La2Pt3Pd3 (P-4m2)

The starting structure is that of LaPd3 (Pm-3m), with half of the Pd replaced by Pt in one ordered arrangement.

The geometry is from LDA (VASP, 450 eV cutoff) under symmetry constraints. Values from the machine-learned potential PET-OMAD-S follow a separate relaxation.

Computing times, on virtual CPUs of a shared server
Method | k-points | One run
LDA (VASP) | 9×9×5 | 3.3 min on 1 CPU
PET-OMAD-S | n/a | under 1 s on 1 CPU
One run is the wall time to compute the 8-atom cell from scratch, at fixed geometry with those k-points, plus any analysis of its bands, orbitals and charges, which differs between methods.

The density of states is a broadened average over interpolated bands, and can be 20% or more from the value at the Fermi level itself.

The crystal is tetragonal (P-4m2). Its primitive cell in POSCAR format:
La2Pt3Pd3
1.0
0 0 4.1404
-4.1404 0 0
0 -8.2317 0
Pd La Pt
3 2 3
Direct
0.5 0 0.2507
0.5 0.5 0.5
0 0.5 0.7493
0 0 0
0 0 0.5
0.5 0.5 0
0 0.5 0.2506
0.5 0 0.7494

Property | LDA | PET-OMAD-S
Formation energy (eV/atom) | −0.818 | −0.690
Volume per atom (Å³) | 17.64 | 17.75
Bulk modulus (GPa) | n/a | 139
Density of states at E_F (states/eV per atom) | 0.48 | n/a

It has no band gap in LDA, and the states at the Fermi level are mainly Pt d and Pd d. With 12×12×6 k-points in place of 9×9×5, LDA gives a density of states at E_F of 0.42 states/eV per atom. LDA in the program GPAW has no result, as it didn't converge within the allowed steps.

At 0 K, PET-OMAD-S finds no imaginary vibration in a supercell of 32 atoms.